Relaxed structures: TiNbGe2Si2

A uniaxial stress strained TiNbGe2Si2 along [010]. Positive strain is tensile. Indices refer to the conventional cell of the ordered crystal (F222). The atoms and the rest of the lattice relaxed, so that the only stress is the imposed one.

TiNbGe2Si2 (F222), -2% uniaxial strain along [010], relaxed in PBEsol (Quantum ESPRESSO):
{"group": "F222", "cell": {"a": 4.896, "b": 8.261, "c": 8.689}, "sites": [["Ge", "8f", 0, 0.1637, 0], ["Nb", "4b", 0, 0, 0.5], ["Si", "8i", 0.25, 0.0922, 0.25], ["Ti", "4d", 0.25, 0.25, 0.75]]}

TiNbGe2Si2 (F222), -1% uniaxial strain along [010], relaxed in PBEsol (Quantum ESPRESSO):
{"group": "F222", "cell": {"a": 4.892, "b": 8.345, "c": 8.679}, "sites": [["Ge", "8f", 0, 0.1636, 0], ["Nb", "4b", 0, 0, 0.5], ["Si", "8i", 0.25, 0.0926, 0.25], ["Ti", "4d", 0.25, 0.25, 0.75]]}

TiNbGe2Si2 (F222), +1% uniaxial strain along [010], relaxed in PBEsol (Quantum ESPRESSO):
{"group": "F222", "cell": {"a": 4.883, "b": 8.514, "c": 8.661}, "sites": [["Ge", "8f", 0, 0.1631, 0], ["Nb", "4b", 0, 0, 0.5], ["Si", "8i", 0.25, 0.0936, 0.25], ["Ti", "4d", 0.25, 0.25, 0.75]]}

TiNbGe2Si2 (F222), +2% uniaxial strain along [010], relaxed in PBEsol (Quantum ESPRESSO):
{"group": "F222", "cell": {"a": 4.879, "b": 8.598, "c": 8.653}, "sites": [["Ge", "8f", 0, 0.1628, 0], ["Nb", "4b", 0, 0, 0.5], ["Si", "8i", 0.25, 0.0941, 0.25], ["Ti", "4d", 0.25, 0.25, 0.75]]}

TiNbGe2Si2 (F222), +2% uniaxial strain along [010], other dimensions held, relaxed in PBEsol (Quantum ESPRESSO):
{"group": "F222", "cell": {"a": 4.888, "b": 8.598, "c": 8.669}, "sites": [["Ge", "8f", 0, 0.1628, 0], ["Nb", "4b", 0, 0, 0.5], ["Si", "8i", 0.25, 0.0941, 0.25], ["Ti", "4d", 0.25, 0.25, 0.75]]}
